Relaxed structures: Ba2IrBiN

In Ba2IrBiN, one Ir atom in 6 was replaced by Ru, Sb or Pt. All runs used one cell of 30 atoms, in which the atoms and the lattice relaxed.

Ba2IrBiN (P4/mmm), relaxed in r2SCAN (our DFT code):
{"group": "P4/mmm", "cell": {"a": 6.168, "c": 3.724}, "sites": [["Ba", "2e", 0, 0.5, 0.5], ["Bi", "1c", 0.5, 0.5, 0], ["Ir", "1a", 0, 0, 0], ["N", "1b", 0, 0, 0.5]]}

Ba2IrBiN (P4/mmm), relaxed in PBEsol (our DFT code):
{"group": "P4/mmm", "cell": {"a": 6.048, "c": 3.711}, "sites": [["Ba", "2e", 0, 0.5, 0.5], ["Bi", "1c", 0.5, 0.5, 0], ["Ir", "1a", 0, 0, 0], ["N", "1b", 0, 0, 0.5]]}

Ba2IrBiN (P4/mmm), relaxed in optPBE-vdW (VASP):
{"group": "P4/mmm", "cell": {"a": 6.166, "c": 3.772}, "sites": [["Ba", "2e", 0, 0.5, 0.5], ["Bi", "1c", 0.5, 0.5, 0], ["Ir", "1a", 0, 0, 0], ["N", "1b", 0, 0, 0.5]]}

Ba2IrBiN (P4/mmm), relaxed in HSE06 (our DFT code):
{"group": "P4/mmm", "cell": {"a": 6.166, "c": 3.704}, "sites": [["Ba", "2e", 0, 0.5, 0.5], ["Bi", "1c", 0.5, 0.5, 0], ["Ir", "1a", 0, 0, 0], ["N", "1b", 0, 0, 0.5]]}

Ba2IrBiN (P4/mmm), relaxed in rev-vdW-DF2 (CP2K):
{"group": "P4/mmm", "cell": {"a": 6.186, "c": 3.752}, "sites": [["Ba", "2e", 0, 0.5, 0.5], ["Bi", "1c", 0.5, 0.5, 0], ["Ir", "1a", 0, 0, 0], ["N", "1b", 0, 0, 0.5]]}

Ru substituting for Ir in Ba2IrBiN (P4/mmm), 1 in 6, relaxed in r2SCAN (our DFT code):
{"group": "I4/mmm", "cell": {"a": 8.709, "c": 22.378}, "sites": [["Ba", "8f", 0.25, 0.25, 0.25], ["Ba", "16m", 0.2495, 0.2495, 0.0836], ["Bi", "4c", 0, 0.5, 0], ["Bi", "8g", 0, 0.5, 0.1667], ["Ir", "2b", 0, 0, 0.5], ["Ir", "4e", 0, 0, 0.1672], ["Ir", "4e", 0, 0, 0.3335], ["N", "4e", 0, 0, 0.0836], ["N", "4e", 0, 0, 0.2505], ["N", "4e", 0, 0, 0.4168], ["Ru", "2a", 0, 0, 0]]}

Ru substituting for Ir in Ba2IrBiN (P4/mmm), 1 in 6, relaxed in PBEsol (our DFT code):
{"group": "I4/mmm", "cell": {"a": 8.531, "c": 22.311}, "sites": [["Ba", "8f", 0.25, 0.25, 0.25], ["Ba", "16m", 0.2498, 0.2498, 0.4161], ["Bi", "4c", 0, 0.5, 0], ["Bi", "8g", 0, 0.5, 0.1668], ["Ir", "2b", 0, 0, 0.5], ["Ir", "4e", 0, 0, 0.167], ["Ir", "4e", 0, 0, 0.3335], ["N", "4e", 0, 0, 0.0835], ["N", "4e", 0, 0, 0.2504], ["N", "4e", 0, 0, 0.4167], ["Ru", "2a", 0, 0, 0]]}

Ru substituting for Ir in Ba2IrBiN (P4/mmm), 1 in 6, relaxed in optPBE-vdW (VASP):
{"group": "I4/mmm", "cell": {"a": 8.701, "c": 22.672}, "sites": [["Ba", "8f", 0.25, 0.25, 0.25], ["Ba", "16m", 0.25, 0.25, 0.4162], ["Bi", "4c", 0, 0.5, 0], ["Bi", "8g", 0, 0.5, 0.1668], ["Ir", "2b", 0, 0, 0.5], ["Ir", "4e", 0, 0, 0.1669], ["Ir", "4e", 0, 0, 0.3334], ["N", "4e", 0, 0, 0.0832], ["N", "4e", 0, 0, 0.2503], ["N", "4e", 0, 0, 0.4167], ["Ru", "2a", 0, 0, 0]]}

Ru substituting for Ir in Ba2IrBiN (P4/mmm), 1 in 6, relaxed in HSE06 (our DFT code):
{"group": "I4/mmm", "cell": {"a": 8.72, "c": 22.233}, "sites": [["Ba", "8f", 0.25, 0.25, 0.25], ["Ba", "16m", 0.248, 0.248, 0.083], ["Bi", "4c", 0, 0.5, 0], ["Bi", "8g", 0, 0.5, 0.1664], ["Ir", "2b", 0, 0, 0.5], ["Ir", "4e", 0, 0, 0.1674], ["Ir", "4e", 0, 0, 0.3335], ["N", "4e", 0, 0, 0.0833], ["N", "4e", 0, 0, 0.2506], ["N", "4e", 0, 0, 0.4169], ["Ru", "2a", 0, 0, 0]]}

Sb substituting for Ir in Ba2IrBiN (P4/mmm), 1 in 6, relaxed in r2SCAN (our DFT code):
{"group": "I4/mmm", "cell": {"a": 8.697, "c": 23.1}, "sites": [["Ba", "8f", 0.25, 0.25, 0.25], ["Ba", "16m", 0.2461, 0.2461, 0.414], ["Bi", "4c", 0, 0.5, 0], ["Bi", "8g", 0, 0.5, 0.1742], ["Ir", "2b", 0, 0, 0.5], ["Ir", "4e", 0, 0, 0.1776], ["Ir", "4e", 0, 0, 0.3384], ["N", "4e", 0, 0, 0.0992], ["N", "4e", 0, 0, 0.2571], ["N", "4e", 0, 0, 0.4202], ["Sb", "2a", 0, 0, 0]]}

Sb substituting for Ir in Ba2IrBiN (P4/mmm), 1 in 6, relaxed in PBEsol (our DFT code):
{"group": "I4/mmm", "cell": {"a": 8.52, "c": 22.993}, "sites": [["Ba", "8f", 0.25, 0.25, 0.25], ["Ba", "16m", 0.2462, 0.2462, 0.4138], ["Bi", "4c", 0, 0.5, 0], ["Bi", "8g", 0, 0.5, 0.1723], ["Ir", "2b", 0, 0, 0.5], ["Ir", "4e", 0, 0, 0.1771], ["Ir", "4e", 0, 0, 0.3381], ["N", "4e", 0, 0, 0.0982], ["N", "4e", 0, 0, 0.2569], ["N", "4e", 0, 0, 0.4199], ["Sb", "2a", 0, 0, 0]]}

Sb substituting for Ir in Ba2IrBiN (P4/mmm), 1 in 6, relaxed in optPBE-vdW (VASP):
{"group": "I4/mmm", "cell": {"a": 8.689, "c": 23.392}, "sites": [["Ba", "8f", 0.25, 0.25, 0.25], ["Ba", "16m", 0.2463, 0.2463, 0.414], ["Bi", "4c", 0, 0.5, 0], ["Bi", "8g", 0, 0.5, 0.1717], ["Ir", "2b", 0, 0, 0.5], ["Ir", "4e", 0, 0, 0.1775], ["Ir", "4e", 0, 0, 0.3383], ["N", "4e", 0, 0, 0.0989], ["N", "4e", 0, 0, 0.2571], ["N", "4e", 0, 0, 0.4201], ["Sb", "2a", 0, 0, 0]]}

Sb substituting for Ir in Ba2IrBiN (P4/mmm), 1 in 6, relaxed in HSE06 (our DFT code):
{"group": "I4/mmm", "cell": {"a": 8.692, "c": 23.011}, "sites": [["Ba", "8f", 0.25, 0.25, 0.25], ["Ba", "16m", 0.2456, 0.2456, 0.4139], ["Bi", "4c", 0, 0.5, 0], ["Bi", "8g", 0, 0.5, 0.1758], ["Ir", "2b", 0, 0, 0.5], ["Ir", "4e", 0, 0, 0.1778], ["Ir", "4e", 0, 0, 0.3384], ["N", "4e", 0, 0, 0.0997], ["N", "4e", 0, 0, 0.2568], ["N", "4e", 0, 0, 0.4206], ["Sb", "2a", 0, 0, 0]]}

Pt substituting for Ir in Ba2IrBiN (P4/mmm), 1 in 6, relaxed in r2SCAN (our DFT code):
{"group": "I4/mmm", "cell": {"a": 8.716, "c": 22.414}, "sites": [["Ba", "8f", 0.25, 0.25, 0.25], ["Ba", "16m", 0.2475, 0.2475, 0.4158], ["Bi", "4c", 0, 0.5, 0], ["Bi", "8g", 0, 0.5, 0.1675], ["Ir", "2b", 0, 0, 0.5], ["Ir", "4e", 0, 0, 0.1673], ["Ir", "4e", 0, 0, 0.3335], ["N", "4e", 0, 0, 0.0856], ["N", "4e", 0, 0, 0.2494], ["N", "4e", 0, 0, 0.4175], ["Pt", "2a", 0, 0, 0]]}

Pt substituting for Ir in Ba2IrBiN (P4/mmm), 1 in 6, relaxed in PBEsol (our DFT code):
{"group": "I4/mmm", "cell": {"a": 8.555, "c": 22.318}, "sites": [["Ba", "8f", 0.25, 0.25, 0.25], ["Ba", "16m", 0.2475, 0.2475, 0.4157], ["Bi", "4c", 0, 0.5, 0], ["Bi", "8g", 0, 0.5, 0.1676], ["Ir", "2b", 0, 0, 0.5], ["Ir", "4e", 0, 0, 0.1671], ["Ir", "4e", 0, 0, 0.3334], ["N", "4e", 0, 0, 0.0851], ["N", "4e", 0, 0, 0.2495], ["N", "4e", 0, 0, 0.4173], ["Pt", "2a", 0, 0, 0]]}

Pt substituting for Ir in Ba2IrBiN (P4/mmm), 1 in 6, relaxed in optPBE-vdW (VASP):
{"group": "I4/mmm", "cell": {"a": 8.716, "c": 22.695}, "sites": [["Ba", "8f", 0.25, 0.25, 0.25], ["Ba", "16m", 0.2477, 0.2477, 0.4158], ["Bi", "4c", 0, 0.5, 0], ["Bi", "8g", 0, 0.5, 0.1674], ["Ir", "2b", 0, 0, 0.5], ["Ir", "4e", 0, 0, 0.1672], ["Ir", "4e", 0, 0, 0.3334], ["N", "4e", 0, 0, 0.0853], ["N", "4e", 0, 0, 0.2494], ["N", "4e", 0, 0, 0.4174], ["Pt", "2a", 0, 0, 0]]}

Pt substituting for Ir in Ba2IrBiN (P4/mmm), 1 in 6, relaxed in HSE06 (our DFT code):
{"group": "I4/mmm", "cell": {"a": 8.711, "c": 22.318}, "sites": [["Ba", "8f", 0.25, 0.25, 0.25], ["Ba", "16m", 0.2471, 0.2471, 0.4158], ["Bi", "4c", 0, 0.5, 0], ["Bi", "8g", 0, 0.5, 0.1674], ["Ir", "2b", 0, 0, 0.5], ["Ir", "4e", 0, 0, 0.1675], ["Ir", "4e", 0, 0, 0.3335], ["N", "4e", 0, 0, 0.0863], ["N", "4e", 0, 0, 0.249], ["N", "4e", 0, 0, 0.418], ["Pt", "2a", 0, 0, 0]]}

Pt substituting for Ir in Ba2IrBiN (P4/mmm), 1 in 6, relaxed in rev-vdW-DF2 (CP2K):
{"group": "I4/mmm", "cell": {"a": 8.745, "c": 22.595}, "sites": [["Ba", "8f", 0.25, 0.25, 0.25], ["Ba", "16m", 0.2478, 0.2478, 0.416], ["Bi", "4c", 0, 0.5, 0], ["Bi", "8g", 0, 0.5, 0.1671], ["Ir", "2b", 0, 0, 0.5], ["Ir", "4e", 0, 0, 0.1676], ["Ir", "4e", 0, 0, 0.3336], ["N", "4e", 0, 0, 0.0859], ["N", "4e", 0, 0, 0.2497], ["N", "4e", 0, 0, 0.4175], ["Pt", "2a", 0, 0, 0]]}
